Relaxed structures: In

In pure In, a fraction x of the In atoms was replaced by Ga. Every composition used one cell of 8 atoms, and the atoms and the lattice relaxed.

In (I4/mmm), relaxed in r2SCAN (our DFT code):
{"group": "I4/mmm", "cell": {"a": 3.214, "c": 5.082}, "sites": [["In", "2a", 0, 0, 0]]}

In (I4/mmm), relaxed in r2SCAN-L (VASP):
{"group": "I4/mmm", "cell": {"a": 3.239, "c": 5.126}, "sites": [["In", "2a", 0, 0, 0]]}

In (I4/mmm), relaxed in r2SCAN+D3(BJ) (our DFT code):
{"group": "I4/mmm", "cell": {"a": 3.191, "c": 5.039}, "sites": [["In", "2a", 0, 0, 0]]}

In (I4/mmm), relaxed in HSE06 (our DFT code):
{"group": "I4/mmm", "cell": {"a": 3.256, "c": 5.025}, "sites": [["In", "2a", 0, 0, 0]]}

In5Ga3 (Fmmm), unstable to distortion according to a learned potential, relaxed in PBEsol (our DFT code):
{"group": "Fmmm", "cell": {"a": 8.663, "b": 8.721, "c": 9.644}, "sites": [["Ga", "4a", 0, 0, 0], ["Ga", "8c", 0, 0.25, 0.25], ["In", "4b", 0, 0, 0.5], ["In", "8d", 0.25, 0, 0.25], ["In", "8e", 0.25, 0.25, 0]]}

In5Ga3 (Fmmm), unstable to distortion according to a learned potential, relaxed in r2SCAN-L (VASP):
{"group": "Fmmm", "cell": {"a": 8.726, "b": 8.819, "c": 10.003}, "sites": [["Ga", "4b", 0, 0, 0.5], ["Ga", "8c", 0, 0.25, 0.25], ["In", "4a", 0, 0, 0], ["In", "8d", 0.25, 0, 0.25], ["In", "8e", 0.25, 0.25, 0]]}

In5Ga3 (Fmmm), unstable to distortion according to a learned potential, relaxed in r2SCAN+D3(BJ) (our DFT code):
{"group": "Fmmm", "cell": {"a": 8.654, "b": 8.712, "c": 9.665}, "sites": [["Ga", "4b", 0, 0, 0.5], ["Ga", "8c", 0, 0.25, 0.25], ["In", "4a", 0, 0, 0], ["In", "8d", 0.25, 0, 0.25], ["In", "8e", 0.25, 0.25, 0]]}

In5Ga3 (Fmmm), unstable to distortion according to a learned potential, relaxed in HSE06 (our DFT code):
{"group": "Fmmm", "cell": {"a": 8.807, "b": 8.972, "c": 9.614}, "sites": [["Ga", "4b", 0, 0, 0.5], ["Ga", "8c", 0, 0.25, 0.25], ["In", "4a", 0, 0, 0], ["In", "8d", 0.25, 0, 0.25], ["In", "8e", 0.25, 0.25, 0]]}

InGa (Cmmm), relaxed in r2SCAN (our DFT code):
{"group": "Cmmm", "cell": {"a": 4.318, "b": 4.814, "c": 4.271}, "sites": [["Ga", "2a", 0, 0, 0], ["In", "2c", 0, 0.5, 0.5]]}

InGa (Cmmm), relaxed in PBEsol (our DFT code):
{"group": "Cmmm", "cell": {"a": 4.301, "b": 4.759, "c": 4.248}, "sites": [["Ga", "2a", 0, 0, 0], ["In", "2c", 0, 0.5, 0.5]]}

InGa (Cmmm), relaxed in r2SCAN+D3(BJ) (our DFT code):
{"group": "Cmmm", "cell": {"a": 4.287, "b": 4.762, "c": 4.247}, "sites": [["Ga", "2a", 0, 0, 0], ["In", "2c", 0, 0.5, 0.5]]}

InGa (Cmmm), relaxed in HSE06 (our DFT code):
{"group": "Cmmm", "cell": {"a": 4.448, "b": 4.722, "c": 4.312}, "sites": [["Ga", "2a", 0, 0, 0], ["In", "2c", 0, 0.5, 0.5]]}

InGa7 (I4/mmm), unstable to distortion according to a learned potential, relaxed in PBEsol (our DFT code):
{"group": "I4/mmm", "cell": {"a": 5.76, "c": 9.073}, "sites": [["Ga", "2a", 0, 0, 0], ["Ga", "4c", 0, 0.5, 0], ["Ga", "8f", 0.25, 0.25, 0.25], ["In", "2b", 0, 0, 0.5]]}

InGa7 (I4/mmm), unstable to distortion according to a learned potential, relaxed in r2SCAN-L (VASP):
{"group": "I4/mmm", "cell": {"a": 5.832, "c": 9.271}, "sites": [["Ga", "2a", 0, 0, 0], ["Ga", "4c", 0, 0.5, 0], ["Ga", "8f", 0.25, 0.25, 0.25], ["In", "2b", 0, 0, 0.5]]}

InGa7 (I4/mmm), unstable to distortion according to a learned potential, relaxed in r2SCAN+D3(BJ) (our DFT code):
{"group": "I4/mmm", "cell": {"a": 5.736, "c": 9.05}, "sites": [["Ga", "2a", 0, 0, 0], ["Ga", "4c", 0, 0.5, 0], ["Ga", "8f", 0.25, 0.25, 0.25], ["In", "2b", 0, 0, 0.5]]}

InGa7 (I4/mmm), unstable to distortion according to a learned potential, relaxed in HSE06 (our DFT code):
{"group": "I4/mmm", "cell": {"a": 5.878, "c": 9.086}, "sites": [["Ga", "2a", 0, 0, 0], ["Ga", "4c", 0, 0.5, 0], ["Ga", "8f", 0.25, 0.25, 0.25], ["In", "2b", 0, 0, 0.5]]}

Ga (I4/mmm), relaxed in r2SCAN (our DFT code):
{"group": "I4/mmm", "cell": {"a": 2.832, "c": 4.456}, "sites": [["Ga", "2a", 0, 0, 0]]}

Ga (I4/mmm), relaxed in r2SCAN-L (VASP):
{"group": "I4/mmm", "cell": {"a": 2.846, "c": 4.544}, "sites": [["Ga", "2a", 0, 0, 0]]}

Ga (I4/mmm), relaxed in r2SCAN+D3(BJ) (our DFT code):
{"group": "I4/mmm", "cell": {"a": 2.816, "c": 4.401}, "sites": [["Ga", "2a", 0, 0, 0]]}

Ga (I4/mmm), relaxed in HSE06 (our DFT code):
{"group": "I4/mmm", "cell": {"a": 2.88, "c": 4.454}, "sites": [["Ga", "2a", 0, 0, 0]]}
